Computed properties of AlGa3Te2SeS (P3m1)

AlGa3Te2SeS was derived from In4Te2SeS (P3m1; itself made from InSe by substitution) by replacing In by Ga, then replacing 25% of the Ga by Al in an ordered pattern.

How was it computed?
The geometry is from PBE+D3(BJ) (ABINIT, 20 Ha cutoff) under symmetry constraints. Single-point runs followed with G0W0@PBE (VASP). Values from the machine-learned potential PET-OMAD-S+D3(BJ) follow a separate relaxation.

Computing times, on virtual CPUs of a shared server
Method | k-points | One run
PBE+D3(BJ) (ABINIT) | 7×7×2 | 69 s on 4 CPUs
r2SCAN+rVV10 (VASP) | 7×7×2 | not given
HSEsol (VASP) | 4×4×1 | not given
G0W0@PBE (VASP) | 3×3×1 | not given
PET-OMAD-S+D3(BJ) | n/a | under 1 s on 1 CPU
One run is the wall time to compute the 8-atom cell from scratch, at fixed geometry with those k-points, plus any analysis of its bands, orbitals and charges, which differs between methods.

The G0W0@PBE gap is rough, as its k-mesh is coarse. Spin-orbit coupling is left out of the properties listed below, though the crystal holds Te. The formation energy's elemental references include the S8 molecule.

Where are the atoms?
Trigonal, P3m1 (No. 156), with a = 3.888 Å, c = 16.226 Å
S 1b (1/3, 2/3, 0.6083)
Se 1c (2/3, 1/3, 0.1007)
Al 1b (1/3, 2/3, 0.3246)
Ga 1c (2/3, 1/3, 0.8179), 1c (2/3, 1/3, 0.6672), 1b (1/3, 2/3, 0.1714)
Te 1c (2/3, 1/3, 0.4083), 1b (1/3, 2/3, 0.9016)

What does the calculation predict?
Band gap (eV): PBE+D3(BJ) gives 0.60, G0W0@PBE gives 1.11
Formation energy (eV/atom): PBE+D3(BJ) gives −0.427, PET-OMAD-S+D3(BJ) gives −0.384
Volume per atom (Å³): PBE+D3(BJ) gives 26.56, PET-OMAD-S+D3(BJ) gives 24.92
Bulk modulus (GPa): PET-OMAD-S+D3(BJ) gives 36

In PBE+D3(BJ) the gap is nearly direct; the valence edge is mainly S p, Se p and Te p.

What is known of its stability?
At 0 K, PET-OMAD-S+D3(BJ) finds no imaginary vibration in a supercell of 32 atoms. Its PBE+D3(BJ) energy of mixing from Ga4Te2SeS and Al4Te2SeS in the P3m1 structure is +13 meV/atom.